Computed properties of Cs2PdF3Br (Amm2)

The starting structure is a calculated one, made by putting other elements into a structure from the Materials Project or the Crystallography Open Database and relaxing it with the learned potential PET-OMat.

VASP relaxed the cell in HSE06, with PBE PAW potentials (F, Br, Pd, Cs_sv), a 520 eV cutoff, Gaussian smearing of 0.02 eV, 25% exact exchange screened at 0.2 1/Å, and energies, forces and stresses corrected to twice the k-points along each axis by r2SCAN's change. A copy was also relaxed with r2SCAN (VASP) and the machine-learned potential SevenNet-0+D3(BJ).

Computing times, on virtual CPUs of a shared Intel Xeon server
Method | k-points | One run
HSE06 (VASP) | 4×3×3 | 5.7 min on 16 CPUs
r2SCAN (VASP) | 6×4×4 | 3.9 min on 2 CPUs
TPSS (VASP) | 6×4×4 | 7 min on 2 CPUs
TASK (VASP) | 6×4×4 | 6.6 min on 1 CPU
HSE12s (VASP) | 4×2×2 | 3.1 min on 8 CPUs
SevenNet-0+D3(BJ) | n/a | under 1 s on 1 CPU
One run is the wall time to compute the 7-atom cell from scratch, at fixed geometry with those k-points, plus any analysis of its bands, orbitals and charges, which differs between methods. Semilocal runs correct the energies, forces and stresses of HSE06 (VASP) for a coarse k-mesh, and a single run's time leaves them out.

The formation energy's elemental references include the Br2 molecule. The HSE06 k-mesh is coarse, which can put its gap about 0.05 eV off.

Method | Band gap (eV) | Formation energy (eV/atom) | Volume per atom (Å³) | Bulk modulus (GPa)
HSE06 | 3.45 | −2.100 | 27.37 | n/a
r2SCAN | 1.92 | −2.179 | 26.02 | n/a
SevenNet-0+D3(BJ) | n/a | −1.951 | 26.76 | 18

In HSE06 the gap is direct. The Bethe-Salpeter method HSE06+BSE in the program VASP has no result, as its attraction between an electron and a hole came out nearly as large as the gap, or larger.

At 0 K, SevenNet-0+D3(BJ) finds no imaginary vibration in a supercell of 56 atoms.

{"space_group": "Amm2 (No. 38)", "abc_angstrom": [4.169, 10.71, 8.582], "angles": [90, 90, 90], "sites": [["F", "2b", 0.5, 0, 0.0454], ["F", "4e", 0.5, 0.1839, 0.2734], ["Br", "2b", 0.5, 0, 0.5608], ["Pd", "2b", 0.5, 0, 0.2801], ["Cs", "4d", 0, 0.2896, 0.4974]]}